Relaxed structures: PbBeZn2Te4

In PbBeZn2Te4, every Be atom was replaced by Mg, Sn or Hg. Each began in the structure of PbBeZn2Te4, and the atoms and the lattice relaxed within its symmetry.

PbBeZn2Te4 (P3m1), unstable to distortion according to a learned potential, relaxed in LDA (GPAW):
{"group": "P3m1", "cell": {"a": 4.162, "c": 15.24}, "sites": [["Be", "1a", 0, 0, 0.7252], ["Pb", "1c", "2/3", "1/3", 0.0008], ["Te", "1a", 0, 0, 0.4511], ["Te", "1a", 0, 0, 0.8858], ["Te", "1c", "2/3", "1/3", 0.2193], ["Te", "1c", "2/3", "1/3", 0.682], ["Zn", "1a", 0, 0, 0.2787], ["Zn", "1c", "2/3", "1/3", 0.5088]]}

PbBeZn2Te4 (P3m1), unstable to distortion according to a learned potential, relaxed in BEEF-vdW (VASP):
{"group": "P3m1", "cell": {"a": 4.321, "c": 15.829}, "sites": [["Be", "1a", 0, 0, 0.7268], ["Pb", "1c", "2/3", "1/3", 0.9983], ["Te", "1a", 0, 0, 0.4517], ["Te", "1a", 0, 0, 0.8857], ["Te", "1c", "2/3", "1/3", 0.2179], ["Te", "1c", "2/3", "1/3", 0.6843], ["Zn", "1a", 0, 0, 0.2777], ["Zn", "1c", "2/3", "1/3", 0.5094]]}

PbMgZn2Te4 (P3m1), unstable to distortion according to a learned potential, relaxed in PBEsol (VASP):
{"group": "P3m1", "cell": {"a": 4.396, "c": 15.781}, "sites": [["Mg", "1a", 0, 0, 0.7278], ["Pb", "1c", "2/3", "1/3", 0.0117], ["Te", "1a", 0, 0, 0.4453], ["Te", "1a", 0, 0, 0.9068], ["Te", "1c", "2/3", "1/3", 0.2234], ["Te", "1c", "2/3", "1/3", 0.6651], ["Zn", "1a", 0, 0, 0.276], ["Zn", "1c", "2/3", "1/3", 0.4956]]}

PbMgZn2Te4 (P3m1), unstable to distortion according to a learned potential, relaxed in r2SCAN (VASP):
{"group": "P3m1", "cell": {"a": 4.432, "c": 15.903}, "sites": [["Mg", "1a", 0, 0, 0.7267], ["Pb", "1c", "2/3", "1/3", 0.01], ["Te", "1a", 0, 0, 0.4462], ["Te", "1a", 0, 0, 0.9054], ["Te", "1c", "2/3", "1/3", 0.224], ["Te", "1c", "2/3", "1/3", 0.6665], ["Zn", "1a", 0, 0, 0.2765], ["Zn", "1c", "2/3", "1/3", 0.4964]]}

PbMgZn2Te4 (P3m1), unstable to distortion according to a learned potential, relaxed in LDA (GPAW):
{"group": "P3m1", "cell": {"a": 4.327, "c": 15.605}, "sites": [["Mg", "1a", 0, 0, 0.7279], ["Pb", "1c", "2/3", "1/3", 0.0125], ["Te", "1a", 0, 0, 0.445], ["Te", "1a", 0, 0, 0.9067], ["Te", "1c", "2/3", "1/3", 0.224], ["Te", "1c", "2/3", "1/3", 0.6639], ["Zn", "1a", 0, 0, 0.2764], ["Zn", "1c", "2/3", "1/3", 0.4953]]}

PbSnZn2Te4 (P3m1), unstable to distortion according to a learned potential, relaxed in PBEsol (VASP):
{"group": "P3m1", "cell": {"a": 4.325, "c": 17.137}, "sites": [["Pb", "1c", "2/3", "1/3", 0.0278], ["Sn", "1a", 0, 0, 0.734], ["Te", "1a", 0, 0, 0.4358], ["Te", "1a", 0, 0, 0.9285], ["Te", "1c", "2/3", "1/3", 0.2287], ["Te", "1c", "2/3", "1/3", 0.6395], ["Zn", "1a", 0, 0, 0.2765], ["Zn", "1c", "2/3", "1/3", 0.4809]]}

PbSnZn2Te4 (P3m1), unstable to distortion according to a learned potential, relaxed in r2SCAN (VASP):
{"group": "P3m1", "cell": {"a": 4.352, "c": 17.612}, "sites": [["Pb", "1c", "2/3", "1/3", 0.0272], ["Sn", "1a", 0, 0, 0.7296], ["Te", "1a", 0, 0, 0.4369], ["Te", "1a", 0, 0, 0.9307], ["Te", "1c", "2/3", "1/3", 0.2327], ["Te", "1c", "2/3", "1/3", 0.6376], ["Zn", "1a", 0, 0, 0.2778], ["Zn", "1c", "2/3", "1/3", 0.4793]]}

PbSnZn2Te4 (P3m1), unstable to distortion according to a learned potential, relaxed in LDA (GPAW):
{"group": "P3m1", "cell": {"a": 4.256, "c": 16.919}, "sites": [["Pb", "1c", "2/3", "1/3", 0.0286], ["Sn", "1a", 0, 0, 0.7342], ["Te", "1a", 0, 0, 0.4354], ["Te", "1a", 0, 0, 0.9282], ["Te", "1c", "2/3", "1/3", 0.229], ["Te", "1c", "2/3", "1/3", 0.6385], ["Zn", "1a", 0, 0, 0.2768], ["Zn", "1c", "2/3", "1/3", 0.481]]}

PbHgZn2Te4 (P3m1), unstable to distortion according to a learned potential, relaxed in PBEsol (VASP):
{"group": "P3m1", "cell": {"a": 4.418, "c": 15.814}, "sites": [["Hg", "1a", 0, 0, 0.7293], ["Pb", "1c", "2/3", "1/3", 0.012], ["Te", "1a", 0, 0, 0.4453], ["Te", "1a", 0, 0, 0.9084], ["Te", "1c", "2/3", "1/3", 0.2247], ["Te", "1c", "2/3", "1/3", 0.6629], ["Zn", "1a", 0, 0, 0.2757], ["Zn", "1c", "2/3", "1/3", 0.4935]]}

PbHgZn2Te4 (P3m1), unstable to distortion according to a learned potential, relaxed in r2SCAN (VASP):
{"group": "P3m1", "cell": {"a": 4.454, "c": 15.994}, "sites": [["Hg", "1a", 0, 0, 0.7285], ["Pb", "1c", "2/3", "1/3", 0.0113], ["Te", "1a", 0, 0, 0.4457], ["Te", "1a", 0, 0, 0.9083], ["Te", "1c", "2/3", "1/3", 0.2256], ["Te", "1c", "2/3", "1/3", 0.6628], ["Zn", "1a", 0, 0, 0.2763], ["Zn", "1c", "2/3", "1/3", 0.4932]]}

PbHgZn2Te4 (P3m1), unstable to distortion according to a learned potential, relaxed in LDA (GPAW):
{"group": "P3m1", "cell": {"a": 4.349, "c": 15.621}, "sites": [["Hg", "1a", 0, 0, 0.7296], ["Pb", "1c", "2/3", "1/3", 0.0126], ["Te", "1a", 0, 0, 0.445], ["Te", "1a", 0, 0, 0.908], ["Te", "1c", "2/3", "1/3", 0.2252], ["Te", "1c", "2/3", "1/3", 0.662], ["Zn", "1a", 0, 0, 0.276], ["Zn", "1c", "2/3", "1/3", 0.4933]]}

PbHgZn2Te4 (P3m1), unstable to distortion according to a learned potential, relaxed in BEEF-vdW (VASP):
{"group": "P3m1", "cell": {"a": 4.55, "c": 16.295}, "sites": [["Hg", "1a", 0, 0, 0.7291], ["Pb", "1c", "2/3", "1/3", 0.0115], ["Te", "1a", 0, 0, 0.4451], ["Te", "1a", 0, 0, 0.9106], ["Te", "1c", "2/3", "1/3", 0.2244], ["Te", "1c", "2/3", "1/3", 0.6628], ["Zn", "1a", 0, 0, 0.2753], ["Zn", "1c", "2/3", "1/3", 0.4929]]}
